Crystal record: YSc2InN4 (Cccm)

This crystal was built from YSc2InN4 (I4/mmm; itself made from YSc3N4 by substitution) by rearranging the Sc and In atoms into a pattern of space group Cccm.

Method
Structure relaxed by PBEsol in the program Quantum ESPRESSO. Also run on that structure: PBE (VASP). Relaxed separately: the machine-learned potential PET-MAD-S 1.6+D3(BJ).

Computing times, on virtual CPUs of a shared server
Method | k-points | One run
PBEsol (Quantum ESPRESSO) | 5×5×4 | 4.7 min on 8 CPUs
PBE (VASP) | 5×5×4 | not given
PET-MAD-S 1.6+D3(BJ) | n/a | under 1 s on 1 CPU
One run is the wall time to compute the 16-atom cell from scratch, at fixed geometry with those k-points, plus any analysis of its bands, orbitals and charges, which differs between methods.

Structure
The crystal is orthorhombic (Cccm). Its primitive cell in extended XYZ format, in Å:
16
Lattice="-2.3035 2.3035 -4.6117 2.3035 -2.3035 -4.6117 -4.6413 -4.6413 0" pbc="T T T"
N -4.633 -2.329 -4.532
N -0.009 -2.312 -4.692
N 0.04 -0.04 -6.838
N -2.361 -2.281 -2.227
N -2.329 -4.633 -4.692
N -2.312 -0.009 -4.532
N -0.04 0.04 -2.385
N -2.281 -2.361 -6.997
Sc -4.633 -2.329 -2.306
Sc -2.312 -0.009 -2.306
Sc 0 0 -4.612
Sc -2.321 -2.321 0
In -0.009 -2.312 -2.306
In -2.329 -4.633 -2.306
Y 0 0 0
Y -2.321 -2.321 -4.612

Properties
Band gap (eV): PBEsol gives 0.71, PBE gives 0.77
Formation energy (eV/atom): PBEsol gives −1.427, PET-MAD-S 1.6+D3(BJ) gives −1.636
Volume per atom (Å³): PBEsol gives 12.33, PET-MAD-S 1.6+D3(BJ) gives 12.41
Bulk modulus (GPa): PET-MAD-S 1.6+D3(BJ) gives 180

In PBEsol the gap is direct in this ordered cell; the valence edge is mainly N p; the conduction edge is mainly Sc d and Y d.

Stability
At 0 K, PET-MAD-S 1.6+D3(BJ) finds no imaginary vibration at the zone centre.